Orthorhombic Tl2NiFeF7 from first principles

The starting structure is that of Na2NiVF7 (Imma), with V replaced by Fe, and Na replaced by Tl.

VASP relaxed the atoms and the lattice in PBE+U, with PBE PAW potentials (F, Fe_pv, Ni_pv, Tl_d), a 520 eV cutoff, Gaussian smearing of 0.05 eV, U = 5.3 eV on Fe d, U = 6.2 eV on Ni d and 4×4×4 k-points along the computed cell's own vectors. r2SCAN was run once at that geometry, with no U, from the same starting spins. The spins are collinear and spin–orbit coupling is left out, so no moment has an orbital part. An atom's moment is the part within a sphere round it, so the atoms' moments needn't add up to the cell's. In a test, such moments on V to Ni lay typically 0.2 to 0.4 μB from measured ordered moments. In a test, a search of spin orders like the one below ended with antiparallel spins for three in four known antiferromagnets, and with parallel ones for seven in eight ferromagnets.

Computing times, on virtual CPUs of a shared server
Method | k-points | Work | Runs | Total CPU time
PBE+U (VASP) | 4×4×4 | 1 cell of 22 atoms, relaxed | 12 | 15 h
r2SCAN (VASP) | 4×4×4 | 1 cell of 22 atoms, fixed geometry | 1 | 2.3 h
A total includes any relaxation, mostly from another method's geometry, and further runs for band edges, spin states, other properties or references, whose cells and meshes can differ.

The PBE+U formation energy is against the pure elements, each relaxed by the same method but with no U on Fe or Ni. It includes the fitted corrections of Wang et al. (2021) that the Materials Project uses: −0.462 eV for each F, −2.256 eV for each Fe and −2.541 eV for each Ni. In a test on known compounds, such values lay typically 0.05 eV per atom from measured enthalpies, and over 0.18 in one case of ten. It doesn't show whether the crystal is stable against other compounds.

The crystal is orthorhombic, Imma (No. 74), with a = 7.761 Å, b = 10.778 Å, c = 8.366 Å. These and the sites are of the conventional cell, and the computed one has 22 atoms.

Element | Site | Position | Spin moment in PBE+U (μB) | Spin moment in r2SCAN (μB)
F | 4e | 0, 1/4, 0.1642 | −0.04 | −0.06
F | 8h | 0, 0.0854, 0.7009 | 0.08 | 0.11
F | 16j | 0.3181, 0.1155, 0.0812 | 0.05 | 0.06
Fe | 4b | 0, 0, 1/2 | 4.41 | 4.25
Ni | 4c | 1/4, 1/4, 1/4 | −1.84 | −1.76
Tl | 4d | 1/4, 1/4, 3/4 | 0.01 | 0.01
Tl | 4a | 0, 0, 0 | 0.01 | 0.01

Property | Method and value
Net spin moment of the 22-atom cell | PBE+U gives 6.00 μB, r2SCAN gives 6.00 μB
Formation energy | PBE+U gives −2.366 eV/atom
Volume | PBE+U gives 15.91 Å³ per atom

In PBE+U the state given has antiparallel spins that don't cancel, and a gap at the computed k-points. Its spins started with sizes of 5 μB on Fe and 1 μB on Ni. The crystal was first relaxed from a start with parallel spins, and two other patterns of signs were then tried at that geometry. The lower lay 29 meV per atom of Fe or Ni below the first state, so it was relaxed in its turn and is the one given. The first had parallel spins, with a net moment of 14.00 μB for this cell. An order that wasn't tried may lie lower. The relaxation kept the symmetry of the atoms and their starting spins. Any distortions of under 0.02 Å were then averaged out.